Relaxed structures: Ag5LiF6

Biaxial strain was applied to Ag5LiF6 in the (0001) plane. Positive strain is tensile. Indices refer to the conventional cell of the ordered crystal (P-3m1). The atoms and the rest of the lattice relaxed, so that the only stress is the imposed one.

Ag5LiF6 (P-3m1), unstable to distortion according to a learned potential, relaxed in PBE (VASP):
{"group": "P-3m1", "cell": {"a": 3.142, "c": 19.402}, "sites": [["Ag", "1a", 0, 0, 0], ["Ag", "2d", "1/3", "2/3", 0.1768], ["Ag", "2d", "1/3", "2/3", 0.6465], ["F", "2c", 0, 0, 0.2653], ["F", "2d", "1/3", "2/3", 0.4439], ["F", "2d", "1/3", "2/3", 0.9116], ["Li", "1b", 0, 0, 0.5]]}

Ag5LiF6 (P-3m1), -1% biaxial strain in the (0001) plane, relaxed in PBE (VASP):
{"group": "P-3m1", "cell": {"a": 3.111, "c": 19.57}, "sites": [["Ag", "1a", 0, 0, 0], ["Ag", "2d", "1/3", "2/3", 0.1769], ["Ag", "2d", "1/3", "2/3", 0.6463], ["F", "2c", 0, 0, 0.2655], ["F", "2d", "1/3", "2/3", 0.4442], ["F", "2d", "1/3", "2/3", 0.9115], ["Li", "1b", 0, 0, 0.5]]}

Ag5LiF6 (P-3m1), -2% biaxial strain in the (0001) plane, relaxed in PBE (VASP):
{"group": "P-3m1", "cell": {"a": 3.08, "c": 19.731}, "sites": [["Ag", "1a", 0, 0, 0], ["Ag", "2d", "1/3", "2/3", 0.177], ["Ag", "2d", "1/3", "2/3", 0.6461], ["F", "2c", 0, 0, 0.2656], ["F", "2d", "1/3", "2/3", 0.4444], ["F", "2d", "1/3", "2/3", 0.9115], ["Li", "1b", 0, 0, 0.5]]}

Ag5LiF6 (P-3m1), -3% biaxial strain in the (0001) plane, relaxed in PBE (VASP):
{"group": "P-3m1", "cell": {"a": 3.048, "c": 19.888}, "sites": [["Ag", "1a", 0, 0, 0], ["Ag", "2d", "1/3", "2/3", 0.177], ["Ag", "2d", "1/3", "2/3", 0.646], ["F", "2c", 0, 0, 0.2657], ["F", "2d", "1/3", "2/3", 0.4445], ["F", "2d", "1/3", "2/3", 0.9115], ["Li", "1b", 0, 0, 0.5]]}

Ag5LiF6 (P-3m1), -3% biaxial strain in the (0001) plane, other dimensions held, relaxed in PBE (VASP):
{"group": "P-3m1", "cell": {"a": 3.048, "c": 19.402}, "sites": [["Ag", "1a", 0, 0, 0], ["Ag", "2d", "1/3", "2/3", 0.1774], ["Ag", "2d", "1/3", "2/3", 0.6453], ["F", "2c", 0, 0, 0.2662], ["F", "2d", "1/3", "2/3", 0.4454], ["F", "2d", "1/3", "2/3", 0.9113], ["Li", "1b", 0, 0, 0.5]]}
